Relaxed structures: SiGe

In SiGe, a fraction x of the Ge atoms was replaced by Sn. Every composition used one cell of 12 atoms with 6 of these sites, and the atoms and the lattice relaxed.

SiGe (Cm), relaxed in PW91 (VASP):
{"group": "Cm", "cell": {"a": 13.16, "b": 3.973, "c": 11.225, "beta": 115.21}, "sites": [["Ge", "2a", 0.0016, 0.5, 0.6248], ["Ge", "2a", 0.0026, 0, 0.2526], ["Ge", "2a", 0.1633, 0, 0.9536], ["Ge", "2a", 0.164, 0.5, 0.0839], ["Ge", "2a", 0.3326, 0.5, 0.2974], ["Ge", "2a", 0.335, 0, 0.9127], ["Si", "2a", 0.1696, 0.5, 0.5828], ["Si", "2a", 0.1701, 0, 0.4632], ["Si", "2a", 0.3317, 0, 0.4207], ["Si", "2a", 0.3339, 0.5, 0.786], ["Si", "2a", 0.4972, 0.5, 0.7471], ["Si", "2a", 0.4984, 0, 0.1253]]}

SiGe (Cm), relaxed in PBE (SIESTA):
{"group": "Cm", "cell": {"a": 13.211, "b": 3.989, "c": 11.268, "beta": 115.22}, "sites": [["Ge", "2a", 0.0016, 0.5, 0.6249], ["Ge", "2a", 0.0026, 0, 0.2525], ["Ge", "2a", 0.1634, 0, 0.9535], ["Ge", "2a", 0.1639, 0.5, 0.0841], ["Ge", "2a", 0.3327, 0.5, 0.2977], ["Ge", "2a", 0.3351, 0, 0.9125], ["Si", "2a", 0.1695, 0.5, 0.5827], ["Si", "2a", 0.1699, 0, 0.4631], ["Si", "2a", 0.3318, 0, 0.4208], ["Si", "2a", 0.3339, 0.5, 0.7859], ["Si", "2a", 0.4973, 0.5, 0.7471], ["Si", "2a", 0.4983, 0, 0.1252]]}

Si3SnGe2 (Cm), relaxed in PBE (SIESTA):
{"group": "Cm", "cell": {"a": 13.585, "b": 4.088, "c": 11.593, "beta": 115.3}, "sites": [["Ge", "2a", 0.1636, 0, 0.6964], ["Ge", "2a", 0.1669, 0.5, 0.0896], ["Ge", "2a", 0.3363, 0.5, 0.0546], ["Ge", "2a", 0.4996, 0.5, 0.7441], ["Si", "2a", 0.003, 0, 0.2448], ["Si", "2a", 0.0114, 0.5, 0.8725], ["Si", "2a", 0.164, 0, 0.2117], ["Si", "2a", 0.1729, 0.5, 0.5859], ["Si", "2a", 0.3203, 0, 0.4192], ["Si", "2a", 0.3277, 0.5, 0.5396], ["Sn", "2a", 0.3378, 0, 0.9157], ["Sn", "2a", 0.4963, 0, 0.3759]]}

Si3Sn2Ge (Cm), relaxed in PBEsol (GPAW):
{"group": "Cm", "cell": {"a": 13.672, "b": 4.128, "c": 11.7, "beta": 115.19}, "sites": [["Ge", "2a", 0.1562, 0, 0.9468], ["Ge", "2a", 0.3287, 0.5, 0.3066], ["Si", "2a", 0.1791, 0, 0.4704], ["Si", "2a", 0.1806, 0.5, 0.5807], ["Si", "2a", 0.3282, 0, 0.4188], ["Si", "2a", 0.336, 0.5, 0.7757], ["Si", "2a", 0.4922, 0, 0.1258], ["Si", "2a", 0.4981, 0.5, 0.7505], ["Sn", "2a", 0.0014, 0, 0.2612], ["Sn", "2a", 0.0072, 0.5, 0.6238], ["Sn", "2a", 0.1622, 0.5, 0.0846], ["Sn", "2a", 0.33, 0, 0.905]]}

Si3Sn2Ge (Cm), relaxed in PW91 (VASP):
{"group": "Cm", "cell": {"a": 13.854, "b": 4.181, "c": 11.864, "beta": 115.19}, "sites": [["Ge", "2a", 0.1555, 0, 0.9459], ["Ge", "2a", 0.3285, 0.5, 0.3074], ["Si", "2a", 0.18, 0, 0.4712], ["Si", "2a", 0.1816, 0.5, 0.581], ["Si", "2a", 0.3277, 0, 0.4192], ["Si", "2a", 0.3362, 0.5, 0.7747], ["Si", "2a", 0.492, 0, 0.1259], ["Si", "2a", 0.4977, 0.5, 0.7504], ["Sn", "2a", 0.0016, 0, 0.2616], ["Sn", "2a", 0.0073, 0.5, 0.6239], ["Sn", "2a", 0.1618, 0.5, 0.0844], ["Sn", "2a", 0.33, 0, 0.9044]]}

Si3Sn2Ge (Cm), relaxed in PBE (SIESTA):
{"group": "Cm", "cell": {"a": 13.901, "b": 4.194, "c": 11.898, "beta": 115.21}, "sites": [["Ge", "2a", 0.1554, 0, 0.9457], ["Ge", "2a", 0.3287, 0.5, 0.3075], ["Si", "2a", 0.1797, 0, 0.4711], ["Si", "2a", 0.1812, 0.5, 0.5809], ["Si", "2a", 0.3279, 0, 0.4195], ["Si", "2a", 0.3362, 0.5, 0.775], ["Si", "2a", 0.4923, 0, 0.1259], ["Si", "2a", 0.4976, 0.5, 0.75], ["Sn", "2a", 0.0018, 0, 0.2615], ["Sn", "2a", 0.0072, 0.5, 0.6239], ["Sn", "2a", 0.1617, 0.5, 0.0844], ["Sn", "2a", 0.3303, 0, 0.9046]]}

Si6Sn5Ge (Cm), relaxed in PBE (SIESTA):
{"group": "Cm", "cell": {"a": 14.083, "b": 4.25, "c": 12.039, "beta": 115.22}, "sites": [["Ge", "2a", 0.1575, 0.5, 0.0859], ["Si", "2a", 0.0024, 0.5, 0.1237], ["Si", "2a", 0.1773, 0.5, 0.5816], ["Si", "2a", 0.1778, 0, 0.4738], ["Si", "2a", 0.3261, 0, 0.4271], ["Si", "2a", 0.3337, 0.5, 0.7726], ["Si", "2a", 0.4911, 0.5, 0.7441], ["Sn", "2a", 0.0053, 0.5, 0.6244], ["Sn", "2a", 0.0094, 0, 0.2567], ["Sn", "2a", 0.1562, 0, 0.954], ["Sn", "2a", 0.3252, 0.5, 0.3007], ["Sn", "2a", 0.338, 0, 0.9054]]}

SiSn (Cm), relaxed in PBEsol (GPAW):
{"group": "Cm", "cell": {"a": 13.985, "b": 4.226, "c": 11.993, "beta": 115.12}, "sites": [["Si", "2a", 0.1774, 0.5, 0.5815], ["Si", "2a", 0.178, 0, 0.4749], ["Si", "2a", 0.3279, 0, 0.4319], ["Si", "2a", 0.3348, 0.5, 0.7712], ["Si", "2a", 0.4901, 0.5, 0.7387], ["Si", "2a", 0.4929, 0, 0.1257], ["Sn", "2a", 0.0063, 0.5, 0.6237], ["Sn", "2a", 0.0087, 0, 0.2605], ["Sn", "2a", 0.1557, 0, 0.9412], ["Sn", "2a", 0.1587, 0.5, 0.087], ["Sn", "2a", 0.3313, 0.5, 0.3117], ["Sn", "2a", 0.3383, 0, 0.902]]}

SiSn (Cm), relaxed in PW91 (VASP):
{"group": "Cm", "cell": {"a": 14.185, "b": 4.285, "c": 12.18, "beta": 115.11}, "sites": [["Si", "2a", 0.1784, 0.5, 0.5819], ["Si", "2a", 0.1789, 0, 0.4755], ["Si", "2a", 0.3274, 0, 0.4323], ["Si", "2a", 0.3351, 0.5, 0.7703], ["Si", "2a", 0.4896, 0.5, 0.7387], ["Si", "2a", 0.4928, 0, 0.1257], ["Sn", "2a", 0.0061, 0.5, 0.6237], ["Sn", "2a", 0.0088, 0, 0.2608], ["Sn", "2a", 0.1553, 0, 0.9408], ["Sn", "2a", 0.1584, 0.5, 0.0869], ["Sn", "2a", 0.331, 0.5, 0.3121], ["Sn", "2a", 0.3382, 0, 0.9013]]}

SiSn (Cm), relaxed in PBE (SIESTA):
{"group": "Cm", "cell": {"a": 14.233, "b": 4.297, "c": 12.213, "beta": 115.13}, "sites": [["Si", "2a", 0.1781, 0.5, 0.5818], ["Si", "2a", 0.1787, 0, 0.4753], ["Si", "2a", 0.3276, 0, 0.4323], ["Si", "2a", 0.3351, 0.5, 0.7705], ["Si", "2a", 0.4897, 0.5, 0.7388], ["Si", "2a", 0.4929, 0, 0.1257], ["Sn", "2a", 0.0061, 0.5, 0.6238], ["Sn", "2a", 0.0088, 0, 0.2606], ["Sn", "2a", 0.1553, 0, 0.9407], ["Sn", "2a", 0.1582, 0.5, 0.0869], ["Sn", "2a", 0.3311, 0.5, 0.3122], ["Sn", "2a", 0.3384, 0, 0.9014]]}
